Relaxed structures: ZrS2

A uniaxial stress strained a sheet of ZrS2 along a shortest lattice vector. Positive strain is tensile. The atoms and the rest of the lattice relaxed, so that the only stress is the imposed one.

A sheet of ZrS2, -1.5% uniaxial strain along a shortest lattice vector, relaxed in PBE (VASP):
3
Lattice="-1.8143 -3.1994 0 3.6285 0 0 0 0 15.9168" pbc="T T F"
S 0 -0.008 6.499
Zr 0 -2.133 7.959
S 1.814 -1.058 9.419

A sheet of ZrS2, -0.75% uniaxial strain along a shortest lattice vector, relaxed in PBE (VASP):
3
Lattice="-1.8281 -3.1949 0 3.6561 0 0 0 0 15.9168" pbc="T T F"
S 0 -0.004 6.504
Zr 0 -2.13 7.959
S 1.828 -1.061 9.414

A sheet of ZrS2, +0.75% uniaxial strain along a shortest lattice vector, relaxed in PBE (VASP):
3
Lattice="-1.8557 -3.1856 0 3.7114 0 0 0 0 15.9168" pbc="T T F"
S 1.856 -3.181 6.514
Zr 0 -2.124 7.959
S 1.856 -1.066 9.403

A sheet of ZrS2, +1.5% uniaxial strain along a shortest lattice vector, relaxed in PBE (VASP):
3
Lattice="-1.8695 -3.1809 0 3.739 0 0 0 0 15.9168" pbc="T T F"
S 1.87 -3.173 6.52
Zr 0 -2.121 7.959
S 1.87 -1.068 9.398

A sheet of ZrS2, +1.5% uniaxial strain along a shortest lattice vector, other dimensions held, relaxed in PBE (VASP):
3
Lattice="-1.8695 -3.1902 0 3.739 0 0 0 0 15.9168" pbc="T T F"
S 1.87 -3.183 6.522
Zr 0 -2.127 7.959
S 1.87 -1.07 9.395
